Crystal record: Y2Pt2Sn (Immm)

The starting structure is a calculated one from the Alexandria database (agm002323467).

How was it computed?
r2SCAN: meta-GGA DFT, gave the structure
HSE06: hybrid DFT, relaxed for itself

Computing times, on virtual CPUs of a shared AMD EPYC server
Method | k-points | One run
r2SCAN | 10×10×10 | 79 s on 1 CPU
r2SCAN+rVV10 | 10×10×10 | 51 s on 1 CPU
HSE12s | 8×8×8 | 49 s on 6 CPUs
HSE06 | 8×8×8 | 42 s on 6 CPUs
One run is the wall time to compute the 5-atom cell from scratch, at fixed geometry with those k-points, plus any analysis of its bands, orbitals and charges, which differs between methods.

The plasma energy is the unscreened one, from the bands' slopes on the Fermi surface, which was sampled on a fine grid of its own, and not on the k-mesh. It is not the plasmon's energy, which is shifted by transitions between bands. Among metals that have been measured, Drude fits to optical data mostly come within 10% of such values for simple and noble metals. They are up to about 40% lower for transition metals and their compounds, and lower still for strongly correlated ones. The mean over directions is a root mean square. Spin-orbit coupling can matter with Pt: in tests on metals with 5d elements, it lowered the plasma energy by 5% typically and 17% at most. The resistivity is only the part that phonons cause in a perfect, ordered crystal, by the Boltzmann equation with harmonic phonons and no thermal expansion. In tests, half of 74 compounds measured 1.1 to 2 times r2SCAN's value, or 1.2 to 2.1 times PBEsol's, in part from their defects. A quarter measured more, carbides often several times as much, and a few about a third less than was computed. Spin-orbit coupling is left out, and can matter with Pt: in tests with Ta, W, Re, Ir and Pt, leaving it out put the resistivity 4 to 36% low. The mean over directions is the inverse of the mean conductivity, and is near a polycrystal's value. HSE06 tends to make a metal's bands too wide and its moments too large, so a GGA is often nearer to measurement.

Where are the atoms?
The crystal is orthorhombic (Immm). Its primitive cell in extended XYZ format, in Å:
5
Lattice="-2.2675 2.8821 4.1979 2.2675 -2.8821 4.1979 2.2675 2.8821 -4.1979" pbc="T T T"
Y 0 0 2.506
Y 0 0 5.89
Sn 2.268 0 0
Pt 0 1.564 0
Pt 0 4.201 0

What does the calculation predict?
Formation energy (eV/atom): r2SCAN gives −1.183, HSE06 gives −1.250
Volume per atom (Å³): r2SCAN gives 21.95, HSE06 gives 21.85
Resistivity from phonons at 300 K (mean over directions), in μΩ cm: r2SCAN gives 32.9
Drude plasma energy (mean over directions), in eV: r2SCAN gives 4.09

It has no band gap in r2SCAN. It has none in HSE12s or HSE06 either.

What is known of its stability?
At 0 K, r2SCAN finds no imaginary vibration in a supercell of 320 atoms, though the machine-learned potential MACE-MPA-0 finds a vibration that is very soft or unstable.